Computed properties of Hf3TiC2N2 (P-6m2)

Hf3TiC2N2 was modelled from Hf3ZrC2N2 (P-6m2; itself made from HfN by substitution) by replacing Zr by Ti.

Method
We optimised the atoms and lattice with plane-wave r2SCAN in our DFT code, keeping the symmetry. For comparison we relaxed it with the hybrid HSE06 (our DFT code).

Computing times, on virtual CPUs of a shared AMD EPYC server
Method | k-points | One run
r2SCAN (our DFT code) | 13×13×4 | 68 s on 1 CPU
r2SCAN+rVV10 (VASP) | 13×13×4 | not given
HSE06 (our DFT code) | 11×11×3 | 37 s on 6 CPUs
PBEsol+DMFT (w2dynamics) | 18×18×6 | not given
One run is the wall time to compute the 8-atom cell from scratch, at fixed geometry with those k-points, plus any analysis of its bands, orbitals and charges, which differs between methods. DMFT's k-points and times are for primitive cells, which can have fewer atoms, and one run covers its bands and all the iterations of its loop.

The formation energy's elemental references include diamond-cubic C. The resistivity is only the part that phonons cause in a perfect, ordered crystal, by the Boltzmann equation with harmonic phonons and no thermal expansion. In tests, half of 74 compounds measured 1.1 to 2 times r2SCAN's value, or 1.2 to 2.1 times PBEsol's, in part from their defects. A quarter measured more, carbides often several times as much, and a few about a third less than was computed. Spin-orbit coupling is left out, and can matter with Hf: in tests with Ta, W, Re, Ir and Pt, leaving it out put the resistivity 4 to 36% low. The mean over directions is the inverse of the mean conductivity, and is near a polycrystal's value. HSE06 tends to make a metal's bands too wide and its moments too large, so a GGA is often nearer to measurement.

Properties
Property | r2SCAN | HSE06
Formation energy (eV/atom) | −1.298 | −1.194
Volume per atom (Å³) | 11.58 | 11.52
Resistivity from phonons at 300 K (mean over directions), in μΩ cm | 45.5 | n/a
Bulk modulus (GPa) | n/a | 256

It has no band gap in r2SCAN, and the states at the Fermi level are mainly Ti d and Hf d. It has none in HSE06 either. Dynamical mean-field theory (PBEsol+DMFT in w2dynamics; U = 4.6 eV and J = 0.57 eV on Ti d; a static U of 6 eV on N p) describes the paramagnet at 600 K. Such results depend on U and J, and some true Mott insulators stay metals. The paramagnet is a Fermi liquid. It has a mass enhancement of 1.1 and no large unscreened d moment.

Stability
At 0 K, r2SCAN finds no imaginary vibration in a supercell of 400 atoms.

Structure
The crystal is hexagonal (P-6m2). Its primitive cell in extended XYZ format, in Å:
8
Lattice="3.1434 0 0 -1.5717 2.7223 0 0 0 10.8275" pbc="T T T"
C 1.572 0.907 9.418
C 1.572 0.907 1.41
N 1.572 0.907 4.166
N 1.572 0.907 6.661
Ti 0 0 5.414
Hf 0 1.815 2.731
Hf 0 0 0
Hf 0 1.815 8.096